Relaxed structures: HfTi4N5

Films of HfTi4N5 with (110) faces were cut to different thicknesses. Each has the bulk's composition, and bare surfaces. Indices refer to the conventional cell of the ordered crystal (I4/mmm). On the cubic axes of the simpler crystal in which Ti and Hf aren't told apart, (110) is of the type {100}. The in-plane lattice was held at the bulk's, and all atoms relaxed.

The (110) surface of HfTi4N5 (I4/mmm), 4.3 Å film, relaxed in r2SCAN:
20
Lattice="10.9899 0.0067 0 -0.8464 4.2227 0 0 0 15.1418" pbc="T T F"
N 2.174 0.436 6.443
N 7.969 3.794 6.443
Hf 0 0 6.466
N 6.319 1.267 6.474
N 3.824 2.963 6.474
Ti 4.261 0.854 6.611
Ti 8.325 1.669 6.623
N -0.423 2.111 6.567
Ti 1.818 2.561 6.623
Ti 5.883 3.375 6.611
Ti 2.241 0.449 8.519
Ti 6.306 1.264 8.531
Ti 3.838 2.965 8.531
Ti 7.902 3.78 8.519
N 0 0 8.575
N 4.247 0.851 8.668
N 8.393 1.682 8.699
Hf -0.423 2.111 8.676
N 1.751 2.547 8.699
N 5.896 3.378 8.668

The (110) surface of HfTi4N5 (I4/mmm), 4.3 Å film, relaxed in PBEsol:
20
Lattice="10.9109 0.0043 0 -0.8412 4.1968 0 0 0 15.1418" pbc="T T F"
N 2.164 0.434 6.447
N 7.906 3.767 6.447
Hf 0 0 6.485
N 6.275 1.258 6.484
N -0.421 2.098 6.539
N 3.795 2.943 6.484
Ti 4.226 0.847 6.617
Ti 8.281 1.66 6.629
Ti 1.789 2.541 6.629
Ti 5.844 3.354 6.617
Ti 2.21 0.443 8.513
Ti 6.264 1.256 8.525
Ti 3.805 2.946 8.525
Ti 7.86 3.758 8.513
N 0 0 8.603
N 4.215 0.845 8.658
N 8.327 1.669 8.695
Hf -0.421 2.098 8.657
N 1.743 2.532 8.695
N 5.855 3.356 8.658

The (110) surface of HfTi4N5 (I4/mmm), 6.4 Å film, relaxed in r2SCAN:
30
Lattice="10.9899 0.0067 0 -0.8464 4.2227 0 0 0 17.2837" pbc="T T F"
N 2.185 0.438 6.431
N -0.423 2.111 6.359
N 7.959 3.791 6.431
Hf 0 0 6.505
N 6.315 1.266 6.464
N 3.829 2.964 6.464
Ti 4.257 0.853 6.666
Ti 8.328 1.669 6.652
Ti 1.816 2.56 6.652
Ti 5.887 3.376 6.666
N 0 0 8.642
Ti 2.172 0.435 8.642
N 4.257 0.853 8.642
Ti 6.346 1.272 8.642
N 8.404 1.684 8.642
Hf -0.423 2.111 8.642
N 1.74 2.545 8.642
Ti 3.797 2.957 8.642
N 5.886 3.376 8.642
Ti 7.971 3.794 8.642
Ti 4.257 0.853 10.618
Ti 8.328 1.669 10.632
Ti 1.816 2.56 10.632
Ti 5.887 3.376 10.618
Hf 0 0 10.779
N 6.315 1.266 10.82
N 3.829 2.964 10.82
N 2.185 0.438 10.853
N -0.423 2.111 10.925
N 7.959 3.791 10.853

The (110) surface of HfTi4N5 (I4/mmm), 6.4 Å film, relaxed in PBEsol:
30
Lattice="10.9109 0.0043 0 -0.8412 4.1968 0 0 0 17.2837" pbc="T T F"
N 2.173 0.436 6.441
N -0.421 2.098 6.357
N 7.897 3.766 6.441
Hf 0 0 6.52
N 6.272 1.257 6.475
N 3.797 2.944 6.475
Ti 4.223 0.846 6.677
Ti 8.282 1.66 6.663
Ti 1.788 2.541 6.663
Ti 5.847 3.355 6.677
N 0 0 8.642
Ti 2.154 0.432 8.642
N 4.221 0.846 8.642
Ti 6.29 1.261 8.642
N 8.335 1.671 8.642
Hf -0.421 2.098 8.642
N 1.734 2.53 8.642
Ti 3.78 2.94 8.642
N 5.848 3.355 8.642
Ti 7.916 3.769 8.642
Ti 4.223 0.846 10.607
Ti 8.282 1.66 10.621
Ti 1.788 2.541 10.621
Ti 5.847 3.355 10.607
Hf 0 0 10.764
N 2.173 0.436 10.843
N 6.272 1.257 10.809
N 3.797 2.944 10.809
N 7.897 3.766 10.843
N -0.421 2.098 10.926

The (110) surface of HfTi4N5 (I4/mmm), 8.6 Å film, relaxed in r2SCAN:
40
Lattice="10.9899 0.0067 0 -0.8464 4.2227 0 0 0 19.4255" pbc="T T F"
N -0.423 2.111 6.352
Hf 0 0 6.46
N 2.183 0.438 6.473
N 6.311 1.265 6.501
N 3.832 2.964 6.501
N 7.961 3.792 6.473
Ti 8.31 1.666 6.646
Ti 1.834 2.564 6.646
Ti 4.275 0.857 6.673
Ti 5.869 3.372 6.673
N 0 0 8.534
N 4.257 0.853 8.628
N 8.407 1.685 8.62
Hf -0.423 2.111 8.635
N 1.737 2.544 8.62
N 5.886 3.376 8.628
Ti 2.192 0.439 8.714
Ti 6.354 1.274 8.693
Ti 3.79 2.956 8.693
Ti 7.951 3.79 8.714
Ti 4.213 0.844 10.733
Ti 8.374 1.679 10.711
Ti 1.769 2.551 10.711
Ti 5.93 3.385 10.733
Hf 0 0 10.79
N 2.16 0.433 10.805
N 6.31 1.265 10.798
N 3.834 2.965 10.798
N 7.984 3.796 10.805
N -0.423 2.111 10.891
Ti 2.257 0.452 12.78
Ti 6.292 1.261 12.753
Ti 3.852 2.968 12.753
Ti 7.886 3.777 12.78
N 4.256 0.853 12.925
N 5.888 3.376 12.925
N 8.384 1.68 12.952
Hf -0.423 2.111 12.965
N 1.76 2.549 12.952
N 0 0 13.073

The (110) surface of HfTi4N5 (I4/mmm), 8.6 Å film, relaxed in PBEsol:
40
Lattice="10.9109 0.0043 0 -0.8412 4.1968 0 0 0 19.4255" pbc="T T F"
N -0.421 2.098 6.357
Hf 0 0 6.481
N 2.172 0.435 6.489
N 6.268 1.256 6.52
N 3.802 2.945 6.52
N 7.898 3.766 6.489
Ti 4.238 0.85 6.693
Ti 8.265 1.657 6.664
Ti 1.804 2.544 6.664
Ti 5.832 3.352 6.693
N 0 0 8.548
N 4.223 0.846 8.641
N 8.338 1.671 8.631
Hf -0.421 2.098 8.644
N 1.732 2.53 8.631
N 5.847 3.355 8.641
Ti 2.17 0.435 8.711
Ti 6.299 1.263 8.698
Ti 3.771 2.939 8.698
Ti 7.899 3.766 8.711
Ti 4.191 0.84 10.727
Ti 8.32 1.668 10.715
Ti 1.75 2.533 10.715
Ti 5.878 3.361 10.727
Hf 0 0 10.782
N 2.153 0.431 10.794
N 6.268 1.256 10.785
N 3.802 2.945 10.785
N 7.917 3.77 10.794
N -0.421 2.098 10.878
Ti 6.252 1.253 12.732
Ti 3.818 2.948 12.732
Ti 2.225 0.446 12.761
Ti 7.845 3.755 12.761
N 4.222 0.846 12.906
N 8.319 1.667 12.936
Hf -0.421 2.098 12.944
N 1.751 2.534 12.936
N 5.847 3.355 12.906
N 0 0 13.068
